Relaxed structures: Cd4ZnTe5

In Cd4ZnTe5, every Te atom was replaced by S or Se. Each began in the structure of Cd4ZnTe5, and the atoms and the lattice relaxed within its symmetry.

Cd4ZnTe5 (I-4m2), relaxed in HSE06 (our DFT code):
{"group": "I-4m2", "cell": {"a": 4.572, "c": 32.536}, "sites": [["Cd", "4e", 0, 0, 0.1986], ["Cd", "4e", 0, 0, 0.4041], ["Te", "2d", 0, 0.5, 0.75], ["Te", "4f", 0, 0.5, 0.1472], ["Te", "4f", 0, 0.5, 0.5443], ["Zn", "2a", 0, 0, 0]]}

Cd4ZnTe5 (I-4m2), relaxed in optB88-vdW (VASP):
{"group": "I-4m2", "cell": {"a": 4.602, "c": 32.592}, "sites": [["Cd", "4e", 0, 0, 0.1985], ["Cd", "4e", 0, 0, 0.4043], ["Te", "2d", 0, 0.5, 0.75], ["Te", "4f", 0, 0.5, 0.1471], ["Te", "4f", 0, 0.5, 0.544], ["Zn", "2a", 0, 0, 0]]}

Cd4ZnTe5 (I-4m2), relaxed in N12 (VASP):
{"group": "I-4m2", "cell": {"a": 4.547, "c": 32.221}, "sites": [["Cd", "4e", 0, 0, 0.1985], ["Cd", "4e", 0, 0, 0.4043], ["Te", "2d", 0, 0.5, 0.75], ["Te", "4f", 0, 0.5, 0.1471], ["Te", "4f", 0, 0.5, 0.544], ["Zn", "2a", 0, 0, 0]]}

Cd4ZnTe5 (I-4m2), relaxed in LC-ωPBE (our DFT code):
{"group": "I-4m2", "cell": {"a": 4.483, "c": 32.061}, "sites": [["Cd", "4e", 0, 0, 0.1986], ["Cd", "4e", 0, 0, 0.4043], ["Te", "2d", 0, 0.5, 0.75], ["Te", "4f", 0, 0.5, 0.1471], ["Te", "4f", 0, 0.5, 0.5441], ["Zn", "2a", 0, 0, 0]]}

Cd4ZnTe5 (I-4m2), relaxed in AM05 (SIESTA):
{"group": "I-4m2", "cell": {"a": 4.562, "c": 32.281}, "sites": [["Cd", "4e", 0, 0, 0.1986], ["Cd", "4e", 0, 0, 0.4041], ["Te", "2d", 0, 0.5, 0.75], ["Te", "4f", 0, 0.5, 0.1473], ["Te", "4f", 0, 0.5, 0.5443], ["Zn", "2a", 0, 0, 0]]}

Cd4ZnSe5 (I-4m2), relaxed in HSE06 (our DFT code):
{"group": "I-4m2", "cell": {"a": 4.269, "c": 30.446}, "sites": [["Cd", "4e", 0, 0, 0.1984], ["Cd", "4e", 0, 0, 0.4049], ["Se", "2d", 0, 0.5, 0.75], ["Se", "4f", 0, 0.5, 0.1467], ["Se", "4f", 0, 0.5, 0.5433], ["Zn", "2a", 0, 0, 0]]}

Cd4ZnSe5 (I-4m2), relaxed in optB88-vdW (VASP):
{"group": "I-4m2", "cell": {"a": 4.296, "c": 30.632}, "sites": [["Cd", "4e", 0, 0, 0.1983], ["Cd", "4e", 0, 0, 0.4051], ["Se", "2d", 0, 0.5, 0.75], ["Se", "4f", 0, 0.5, 0.1466], ["Se", "4f", 0, 0.5, 0.5429], ["Zn", "2a", 0, 0, 0]]}

Cd4ZnSe5 (I-4m2), relaxed in N12 (VASP):
{"group": "I-4m2", "cell": {"a": 4.242, "c": 30.22}, "sites": [["Cd", "4e", 0, 0, 0.1984], ["Cd", "4e", 0, 0, 0.405], ["Se", "2d", 0, 0.5, 0.75], ["Se", "4f", 0, 0.5, 0.1467], ["Se", "4f", 0, 0.5, 0.543], ["Zn", "2a", 0, 0, 0]]}

Cd4ZnSe5 (I-4m2), relaxed in LC-ωPBE (our DFT code):
{"group": "I-4m2", "cell": {"a": 4.195, "c": 30.054}, "sites": [["Cd", "4e", 0, 0, 0.1983], ["Cd", "4e", 0, 0, 0.4051], ["Se", "2d", 0, 0.5, 0.75], ["Se", "4f", 0, 0.5, 0.1466], ["Se", "4f", 0, 0.5, 0.5431], ["Zn", "2a", 0, 0, 0]]}

Cd4ZnSe5 (I-4m2), relaxed in AM05 (SIESTA):
{"group": "I-4m2", "cell": {"a": 4.264, "c": 30.319}, "sites": [["Cd", "4e", 0, 0, 0.1984], ["Cd", "4e", 0, 0, 0.4049], ["Se", "2d", 0, 0.5, 0.75], ["Se", "4f", 0, 0.5, 0.1467], ["Se", "4f", 0, 0.5, 0.5433], ["Zn", "2a", 0, 0, 0]]}
